Relaxed structures: CrCl3

In CrCl3, one Cr atom in 8 was replaced by Cd or Pt. All runs used one cell of 32 atoms, in which the atoms and the lattice relaxed.

CrCl3 (R-3), spin-polarized, relaxed in vdW-DF-cx (SIESTA):
{"group": "R-3", "cell": {"a": 5.931, "c": 17.25}, "sites": [["Cl", "18f", 0.0006, 0.6488, 0.9228], ["Cr", "6c", 0, 0, 0.3335]]}

Cd substituting for Cr in CrCl3 (R-3), 1 in 8, spin-polarized, relaxed in r2SCAN+rVV10 (VASP):
{"group": "R3", "cell": {"a": 12.045, "c": 17.082}, "sites": [["Cd", "3a", 0, 0, 0.6641], ["Cl", "9b", 0.0024, 0.3229, 0.9235], ["Cl", "9b", 0.0026, 0.8294, 0.9234], ["Cl", "9b", 0.0043, 0.175, 0.0774], ["Cl", "9b", 0.0128, 0.6675, 0.7438], ["Cl", "9b", 0.0175, 0.1867, 0.7485], ["Cl", "9b", 0.0206, 0.8309, 0.5827], ["Cl", "9b", 0.1661, 0.1555, 0.2564], ["Cl", "9b", 0.1676, 0.014, 0.4115], ["Cr", "3a", 0, 0, 0.334], ["Cr", "9b", 0.0007, 0.5015, 0.6669], ["Cr", "9b", 0.1681, 0.3385, 0.6666]]}

Cd substituting for Cr in CrCl3 (R-3), 1 in 8, spin-polarized, relaxed in rev-vdW-DF2 (VASP):
{"group": "R3", "cell": {"a": 12.054, "c": 17.078}, "sites": [["Cd", "3a", 0, 0, 0.664], ["Cl", "9b", 0.0027, 0.8299, 0.9235], ["Cl", "9b", 0.0029, 0.323, 0.9239], ["Cl", "9b", 0.0047, 0.175, 0.0774], ["Cl", "9b", 0.0132, 0.6676, 0.7435], ["Cl", "9b", 0.0185, 0.1883, 0.7487], ["Cl", "9b", 0.0221, 0.8305, 0.5821], ["Cl", "9b", 0.1662, 0.1556, 0.2567], ["Cl", "9b", 0.1677, 0.0144, 0.4114], ["Cr", "3a", 0, 0, 0.334], ["Cr", "9b", 0.001, 0.5018, 0.667], ["Cr", "9b", 0.1681, 0.339, 0.6665]]}

Cd substituting for Cr in CrCl3 (R-3), 1 in 8, spin-polarized, relaxed in vdW-DF-cx (SIESTA):
{"group": "R3", "cell": {"a": 12.025, "c": 17.242}, "sites": [["Cd", "3a", 0, 0, 0.6645], ["Cl", "9b", 0.0026, 0.323, 0.9244], ["Cl", "9b", 0.003, 0.8303, 0.924], ["Cl", "9b", 0.0046, 0.1743, 0.0767], ["Cl", "9b", 0.0128, 0.6673, 0.7429], ["Cl", "9b", 0.0184, 0.1888, 0.7483], ["Cl", "9b", 0.0215, 0.8301, 0.583], ["Cl", "9b", 0.1663, 0.1559, 0.2573], ["Cl", "9b", 0.1676, 0.0135, 0.4106], ["Cr", "3a", 0, 0, 0.334], ["Cr", "9b", 0.001, 0.5016, 0.6669], ["Cr", "9b", 0.1684, 0.3391, 0.6665]]}

Pt substituting for Cr in CrCl3 (R-3), 1 in 8, spin-polarized, relaxed in r2SCAN+rVV10 (VASP):
{"group": "R3", "cell": {"a": 11.932, "c": 17.13}, "sites": [["Cl", "9b", 0, 0.3229, 0.9222], ["Cl", "9b", 0.0003, 0.6773, 0.0779], ["Cl", "9b", 0.0004, 0.8246, 0.9223], ["Cl", "9b", 0.0012, 0.1763, 0.0779], ["Cl", "9b", 0.0093, 0.1716, 0.7455], ["Cl", "9b", 0.0101, 0.8373, 0.5874], ["Cl", "9b", 0.1663, 0.1566, 0.2558], ["Cl", "9b", 0.1671, 0.0103, 0.4112], ["Cr", "3a", 0, 0, 0.3337], ["Cr", "9b", 0.1666, 0.8332, 0.9999], ["Cr", "9b", 0.1676, 0.3354, 0.6668], ["Pt", "3a", 0, 0, 0.6661]]}

Pt substituting for Cr in CrCl3 (R-3), 1 in 8, spin-polarized, relaxed in rev-vdW-DF2 (VASP):
{"group": "R3", "cell": {"a": 11.941, "c": 17.09}, "sites": [["Cl", "9b", 0.0001, 0.3228, 0.9222], ["Cl", "9b", 0.0003, 0.6775, 0.0779], ["Cl", "9b", 0.0006, 0.8249, 0.9223], ["Cl", "9b", 0.0013, 0.1762, 0.0778], ["Cl", "9b", 0.0094, 0.1725, 0.7455], ["Cl", "9b", 0.0104, 0.8364, 0.5872], ["Cl", "9b", 0.1663, 0.1566, 0.2559], ["Cl", "9b", 0.1671, 0.0103, 0.4111], ["Cr", "3a", 0, 0, 0.3337], ["Cr", "9b", 0.1666, 0.8331, 0], ["Cr", "9b", 0.1678, 0.3358, 0.6668], ["Pt", "3a", 0, 0, 0.666]]}

Pt substituting for Cr in CrCl3 (R-3), 1 in 8, spin-polarized, relaxed in vdW-DF-cx (SIESTA):
{"group": "R3", "cell": {"a": 11.903, "c": 17.233}, "sites": [["Cl", "9b", 0.0001, 0.3233, 0.9228], ["Cl", "9b", 0.0004, 0.6769, 0.0774], ["Cl", "9b", 0.0006, 0.8254, 0.9229], ["Cl", "9b", 0.0012, 0.1757, 0.0773], ["Cl", "9b", 0.0091, 0.1728, 0.7452], ["Cl", "9b", 0.0098, 0.8358, 0.5876], ["Cl", "9b", 0.1664, 0.1571, 0.2563], ["Cl", "9b", 0.167, 0.0097, 0.4106], ["Cr", "3a", 0, 0, 0.3336], ["Cr", "9b", 0.1667, 0.8332, 0], ["Cr", "9b", 0.1679, 0.3358, 0.6668], ["Pt", "3a", 0, 0, 0.6661]]}
